Relaxed structures: NbSiC2

In NbSiC2, one Si atom in 7 was replaced by Al, In or Bi. All runs used one cell of 28 atoms, in which the atoms and the lattice relaxed.

Al substituting for Si in NbSiC2 (R3m), 1 in 7, relaxed in PBEsol (VASP):
{"group": "R3", "cell": {"a": 8.499, "c": 16.476}, "sites": [["Al", "3a", 0, 0, 0.7709], ["C", "3a", 0, 0, 0.1343], ["C", "3a", 0, 0, 0.6447], ["C", "9b", 0.0451, 0.2358, 0.3187], ["C", "9b", 0.0509, 0.2527, 0.804], ["C", "9b", 0.1402, 0.7101, 0.1349], ["C", "9b", 0.1418, 0.7147, 0.6511], ["Nb", "3a", 0, 0, 0.2647], ["Nb", "9b", 0.0479, 0.2381, 0.9316], ["Nb", "9b", 0.1422, 0.7162, 0.2654], ["Si", "9b", 0.0434, 0.2359, 0.4365], ["Si", "9b", 0.1434, 0.7133, 0.7695]]}

In substituting for Si in NbSiC2 (R3m), 1 in 7, relaxed in PBEsol (VASP):
{"group": "R3", "cell": {"a": 8.559, "c": 16.562}, "sites": [["C", "3a", 0, 0, 0.2226], ["C", "3a", 0, 0, 0.7234], ["C", "9b", 0.0397, 0.8038, 0.3893], ["C", "9b", 0.0486, 0.8084, 0.8729], ["C", "9b", 0.1162, 0.3944, 0.7163], ["C", "9b", 0.1446, 0.4327, 0.2041], ["In", "3a", 0, 0, 0.0853], ["Nb", "3a", 0, 0, 0.5933], ["Nb", "9b", 0.0506, 0.8061, 0.2599], ["Nb", "9b", 0.1413, 0.4257, 0.5902], ["Si", "9b", 0.0437, 0.811, 0.7549], ["Si", "9b", 0.1408, 0.4357, 0.0875]]}

Bi substituting for Si in NbSiC2 (R3m), 1 in 7, relaxed in PBEsol (VASP):
{"group": "R3", "cell": {"a": 8.529, "c": 16.912}, "sites": [["Bi", "3a", 0, 0, 0.7663], ["C", "3a", 0, 0, 0.1348], ["C", "3a", 0, 0, 0.618], ["C", "9b", 0.0462, 0.2341, 0.3217], ["C", "9b", 0.0551, 0.2778, 0.812], ["C", "9b", 0.1354, 0.7061, 0.1332], ["C", "9b", 0.1403, 0.7171, 0.6535], ["Nb", "3a", 0, 0, 0.2651], ["Nb", "9b", 0.0488, 0.2401, 0.9375], ["Nb", "9b", 0.1363, 0.7195, 0.2601], ["Si", "9b", 0.0377, 0.2286, 0.4354], ["Si", "9b", 0.1455, 0.7098, 0.7686]]}
